Relaxed structures: SrAgSi

In SrAgSi, one Sr atom in 8 was replaced by K, Ca or Ba. All runs used one cell of 24 atoms, in which the atoms and the lattice relaxed.

SrAgSi (P63/mmc), relaxed in HSE06:
{"group": "P6_3/mmc", "cell": {"a": 4.344, "c": 9.375}, "sites": [["Ag", "2d", "1/3", "2/3", 0.75], ["Si", "2c", "1/3", "2/3", 0.25], ["Sr", "2a", 0, 0, 0]]}

K substituting for Sr in SrAgSi (P63/mmc), 1 in 8, relaxed in r2SCAN:
{"group": "P-3m1", "cell": {"a": 8.657, "c": 9.419}, "sites": [["Ag", "2d", "1/3", "2/3", 0.7506], ["Ag", "6i", 0.166, 0.332, 0.2524], ["K", "1a", 0, 0, 0], ["Si", "2d", "1/3", "2/3", 0.2446], ["Si", "6i", 0.1682, 0.3364, 0.743], ["Sr", "1b", 0, 0, 0.5], ["Sr", "3e", 0, 0.5, 0], ["Sr", "3f", 0, 0.5, 0.5]]}

K substituting for Sr in SrAgSi (P63/mmc), 1 in 8, relaxed in PBEsol:
{"group": "P-3m1", "cell": {"a": 8.584, "c": 9.276}, "sites": [["Ag", "2d", "1/3", "2/3", 0.7514], ["Ag", "6i", 0.1662, 0.3323, 0.253], ["K", "1a", 0, 0, 0], ["Si", "2d", "1/3", "2/3", 0.2439], ["Si", "6i", 0.168, 0.3359, 0.7424], ["Sr", "1b", 0, 0, 0.5], ["Sr", "3e", 0, 0.5, 0], ["Sr", "3f", 0, 0.5, 0.5]]}

K substituting for Sr in SrAgSi (P63/mmc), 1 in 8, relaxed in HSE06:
{"group": "P-3m1", "cell": {"a": 8.674, "c": 9.5}, "sites": [["Ag", "2d", "1/3", "2/3", 0.7525], ["Ag", "6i", 0.1658, 0.3317, 0.2524], ["K", "1a", 0, 0, 0], ["Si", "2d", "1/3", "2/3", 0.2433], ["Si", "6i", 0.1685, 0.3369, 0.7418], ["Sr", "1b", 0, 0, 0.5], ["Sr", "3e", 0, 0.5, 0], ["Sr", "3f", 0, 0.5, 0.5]]}

Ca substituting for Sr in SrAgSi (P63/mmc), 1 in 8, relaxed in r2SCAN:
{"group": "P-3m1", "cell": {"a": 8.654, "c": 9.233}, "sites": [["Ag", "2d", "1/3", "2/3", 0.7522], ["Ag", "6i", 0.1661, 0.3322, 0.2466], ["Ca", "1a", 0, 0, 0], ["Si", "2d", "1/3", "2/3", 0.2534], ["Si", "6i", 0.1657, 0.3314, 0.7538], ["Sr", "1b", 0, 0, 0.5], ["Sr", "3e", 0, 0.5, 0], ["Sr", "3f", 0, 0.5, 0.5]]}

Ca substituting for Sr in SrAgSi (P63/mmc), 1 in 8, relaxed in PBEsol:
{"group": "P-3m1", "cell": {"a": 8.59, "c": 9.064}, "sites": [["Ag", "2d", "1/3", "2/3", 0.7518], ["Ag", "6i", 0.166, 0.3321, 0.2462], ["Ca", "1a", 0, 0, 0], ["Si", "2d", "1/3", "2/3", 0.254], ["Si", "6i", 0.1658, 0.3316, 0.754], ["Sr", "1b", 0, 0, 0.5], ["Sr", "3e", 0, 0.5, 0], ["Sr", "3f", 0, 0.5, 0.5]]}

Ca substituting for Sr in SrAgSi (P63/mmc), 1 in 8, relaxed in HSE06:
{"group": "P-3m1", "cell": {"a": 8.672, "c": 9.299}, "sites": [["Ag", "2d", "1/3", "2/3", 0.7524], ["Ag", "6i", 0.1661, 0.3323, 0.2467], ["Ca", "1a", 0, 0, 0], ["Si", "2d", "1/3", "2/3", 0.2536], ["Si", "6i", 0.1658, 0.3316, 0.7535], ["Sr", "1b", 0, 0, 0.5], ["Sr", "3e", 0, 0.5, 0], ["Sr", "3f", 0, 0.5, 0.5]]}

Ba substituting for Sr in SrAgSi (P63/mmc), 1 in 8, relaxed in r2SCAN:
{"group": "P-3m1", "cell": {"a": 8.697, "c": 9.384}, "sites": [["Ag", "2d", "1/3", "2/3", 0.7483], ["Ag", "6i", 0.1673, 0.3347, 0.2545], ["Ba", "1a", 0, 0, 0], ["Si", "2d", "1/3", "2/3", 0.2443], ["Si", "6i", 0.1678, 0.3356, 0.7453], ["Sr", "1b", 0, 0, 0.5], ["Sr", "3e", 0, 0.5, 0], ["Sr", "3f", 0, 0.5, 0.5]]}

Ba substituting for Sr in SrAgSi (P63/mmc), 1 in 8, relaxed in PBEsol:
{"group": "P-3m1", "cell": {"a": 8.622, "c": 9.222}, "sites": [["Ag", "2d", "1/3", "2/3", 0.7496], ["Ag", "6i", 0.1673, 0.3347, 0.2549], ["Ba", "1a", 0, 0, 0], ["Si", "2d", "1/3", "2/3", 0.2431], ["Si", "6i", 0.1676, 0.3352, 0.7453], ["Sr", "1b", 0, 0, 0.5], ["Sr", "3e", 0, 0.5, 0], ["Sr", "3f", 0, 0.5, 0.5]]}

Ba substituting for Sr in SrAgSi (P63/mmc), 1 in 8, relaxed in HSE06:
{"group": "P-3m1", "cell": {"a": 8.716, "c": 9.445}, "sites": [["Ag", "2d", "1/3", "2/3", 0.7477], ["Ag", "6i", 0.1673, 0.3346, 0.2541], ["Ba", "1a", 0, 0, 0], ["Si", "2d", "1/3", "2/3", 0.2445], ["Si", "6i", 0.1677, 0.3353, 0.7458], ["Sr", "1b", 0, 0, 0.5], ["Sr", "3e", 0, 0.5, 0], ["Sr", "3f", 0, 0.5, 0.5]]}
